Crystal record: HfSi4C4Sn (Cm)

HfSi4C4Sn was built from GeSi4C4Sn (Cm; itself made from SiC by substitution) by replacing Ge by Pb, then replacing Pb by Hf.

How was it computed?
Structure relaxed by PBEsol in the program VASP.

Computing times, on virtual CPUs of a shared Intel Xeon server
Method | k-points | One run
PBEsol (VASP) | 10×10×10 | 3.2 min on 4 CPUs
r2SCAN (VASP) | 10×10×10 | 3.3 min on 8 CPUs
HSE06 (VASP) | 6×6×6 | 89 min on 16 CPUs
One run is the wall time to compute the 10-atom cell from scratch, at fixed geometry with those k-points, plus any analysis of its bands, orbitals and charges, which differs between methods.

An atom moved by 1.0 Å as the cell relaxed, so its bonds may not be those that it was built with. The cell's proportions changed by 62% as it relaxed. The formation energy's elemental references include diamond-cubic C.

What does the calculation predict?
Property | PBEsol
Formation energy (eV/atom) | 0.162
Volume per atom (Å³) | 13.60

It has no band gap in PBEsol. The machine-learned potential SevenNet-0 has no result, as it relaxes the crystal to another structure.

What is known of its stability?
In PBEsol it is unstable against its elements.

Where are the atoms?
The crystal is monoclinic (Cm). Its primitive cell in JSON:
{"lattice_angstrom": [[0.0, -3.1458, 0.0], [-4.98, 1.5729, -1.165], [-2.85, 1.5729, -9.3455]], "species": ["C", "C", "C", "C", "Si", "Si", "Si", "Si", "Hf", "Sn"], "fractional": [[0.1026, 0.1557, 0.0494], [0.5616, 0.7671, 0.3561], [0.8302, 0.4315, 0.2289], [0.3222, 0.0923, 0.5522], [0.8816, 0.1046, 0.6586], [0.6509, 0.1352, 0.1665], [0.9181, 0.8068, 0.0294], [0.3813, 0.4252, 0.3373], [0.2429, 0.6299, 0.856], [0.1086, 0.7015, 0.5156]]}

Sn has 3 C at 2.12 to 2.20 Å.